Relaxed structures: CuInSe2

In CuInSe2, every In atom was replaced by Sc or Tl. Each began in the structure of CuInSe2, and the atoms and the lattice relaxed within its symmetry.

CuInSe2 (I-42d), relaxed in PBEsol+U (Quantum ESPRESSO):
{"group": "I-42d", "cell": {"a": 5.778, "c": 11.638}, "sites": [["Cu", "4a", 0, 0, 0], ["In", "4b", 0, 0, 0.5], ["Se", "8d", 0.2222, 0.75, 0.125]]}

CuInSe2 (I-42d), relaxed in B1WC (VASP):
{"group": "I-42d", "cell": {"a": 5.756, "c": 11.581}, "sites": [["Cu", "4a", 0, 0, 0], ["In", "4b", 0, 0, 0.5], ["Se", "8d", 0.2221, 0.75, 0.125]]}

CuInSe2 (I-42d), relaxed in LDA (SIESTA):
{"group": "I-42d", "cell": {"a": 5.744, "c": 11.62}, "sites": [["Cu", "4a", 0, 0, 0], ["In", "4b", 0, 0, 0.5], ["Se", "8d", 0.217, 0.75, 0.125]]}

CuScSe2 (I-42d), relaxed in PBEsol (our DFT code):
{"group": "I-42d", "cell": {"a": 5.666, "c": 11.72}, "sites": [["Cu", "4a", 0, 0, 0], ["Sc", "4b", 0, 0, 0.5], ["Se", "8d", 0.2261, 0.75, 0.125]]}

CuScSe2 (I-42d), relaxed in SG4 (VASP):
{"group": "I-42d", "cell": {"a": 5.657, "c": 11.767}, "sites": [["Cu", "4a", 0, 0, 0], ["Sc", "4b", 0, 0, 0.5], ["Se", "8d", 0.2257, 0.75, 0.125]]}

CuScSe2 (I-42d), relaxed in PBEsol+U (Quantum ESPRESSO):
{"group": "I-42d", "cell": {"a": 5.7, "c": 11.751}, "sites": [["Cu", "4a", 0, 0, 0], ["Sc", "4b", 0, 0, 0.5], ["Se", "8d", 0.2315, 0.75, 0.125]]}

CuScSe2 (I-42d), relaxed in r2SCAN+SOC (our DFT code):
{"group": "I-42d", "cell": {"a": 5.727, "c": 11.809}, "sites": [["Cu", "4a", 0, 0, 0], ["Sc", "4b", 0, 0, 0.5], ["Se", "8d", 0.2291, 0.75, 0.125]]}

CuScSe2 (I-42d), relaxed in B1WC (VASP):
{"group": "I-42d", "cell": {"a": 5.665, "c": 11.785}, "sites": [["Cu", "4a", 0, 0, 0], ["Sc", "4b", 0, 0, 0.5], ["Se", "8d", 0.2292, 0.75, 0.125]]}

CuScSe2 (I-42d), relaxed in HSE06 (our DFT code):
{"group": "I-42d", "cell": {"a": 5.758, "c": 11.906}, "sites": [["Cu", "4a", 0, 0, 0], ["Sc", "4b", 0, 0, 0.5], ["Se", "8d", 0.2346, 0.75, 0.125]]}

CuScSe2 (I-42d), relaxed in LDA (SIESTA):
{"group": "I-42d", "cell": {"a": 5.607, "c": 11.8}, "sites": [["Cu", "4a", 0, 0, 0], ["Sc", "4b", 0, 0, 0.5], ["Se", "8d", 0.2298, 0.75, 0.125]]}

CuTlSe2 (I-42d), relaxed in PBEsol+U (Quantum ESPRESSO):
{"group": "I-42d", "cell": {"a": 5.841, "c": 11.846}, "sites": [["Cu", "4a", 0, 0, 0], ["Se", "8d", 0.2084, 0.75, 0.125], ["Tl", "4b", 0, 0, 0.5]]}

CuTlSe2 (I-42d), relaxed in r2SCAN+SOC (our DFT code):
{"group": "I-42d", "cell": {"a": 5.88, "c": 11.82}, "sites": [["Cu", "4a", 0, 0, 0], ["Se", "8d", 0.2053, 0.75, 0.125], ["Tl", "4b", 0, 0, 0.5]]}

CuTlSe2 (I-42d), relaxed in B1WC (VASP):
{"group": "I-42d", "cell": {"a": 5.808, "c": 11.74}, "sites": [["Cu", "4a", 0, 0, 0], ["Se", "8d", 0.209, 0.75, 0.125], ["Tl", "4b", 0, 0, 0.5]]}

CuTlSe2 (I-42d), relaxed in LDA (SIESTA):
{"group": "I-42d", "cell": {"a": 5.832, "c": 11.795}, "sites": [["Cu", "4a", 0, 0, 0], ["Se", "8d", 0.202, 0.75, 0.125], ["Tl", "4b", 0, 0, 0.5]]}

CuTlSe2 (I-42d), held on the lattice of CuInSe2, relaxed in r2SCAN (our DFT code):
{"group": "I-42d", "cell": {"a": 5.804, "c": 11.671}, "sites": [["Cu", "4a", 0, 0, 0], ["Se", "8d", 0.2034, 0.75, 0.125], ["Tl", "4b", 0, 0, 0.5]]}

CuTlSe2 (I-42d), held on the lattice of CuInSe2, relaxed in PBEsol (our DFT code):
{"group": "I-42d", "cell": {"a": 5.762, "c": 11.599}, "sites": [["Cu", "4a", 0, 0, 0], ["Se", "8d", 0.201, 0.75, 0.125], ["Tl", "4b", 0, 0, 0.5]]}

CuTlSe2 (I-42d), held on the lattice of CuInSe2, relaxed in PBEsol+U (Quantum ESPRESSO):
{"group": "I-42d", "cell": {"a": 5.779, "c": 11.638}, "sites": [["Cu", "4a", 0, 0, 0], ["Se", "8d", 0.2076, 0.75, 0.125], ["Tl", "4b", 0, 0, 0.5]]}

CuTlSe2 (I-42d), held on the lattice of CuInSe2, relaxed in r2SCAN+SOC (our DFT code):
{"group": "I-42d", "cell": {"a": 5.803, "c": 11.67}, "sites": [["Cu", "4a", 0, 0, 0], ["Se", "8d", 0.2049, 0.75, 0.125], ["Tl", "4b", 0, 0, 0.5]]}

CuTlSe2 (I-42d), held on the lattice of CuInSe2, relaxed in B1WC (VASP):
{"group": "I-42d", "cell": {"a": 5.756, "c": 11.584}, "sites": [["Cu", "4a", 0, 0, 0], ["Se", "8d", 0.2082, 0.75, 0.125], ["Tl", "4b", 0, 0, 0.5]]}

CuTlSe2 (I-42d), held on the lattice of CuInSe2, relaxed in HSE06 (VASP):
{"group": "I-42d", "cell": {"a": 5.829, "c": 11.724}, "sites": [["Cu", "4a", 0, 0, 0], ["Se", "8d", 0.2132, 0.75, 0.125], ["Tl", "4b", 0, 0, 0.5]]}

CuTlSe2 (I-42d), held on the lattice of CuInSe2, relaxed in LDA (SIESTA):
{"group": "I-42d", "cell": {"a": 5.744, "c": 11.62}, "sites": [["Cu", "4a", 0, 0, 0], ["Se", "8d", 0.202, 0.75, 0.125], ["Tl", "4b", 0, 0, 0.5]]}
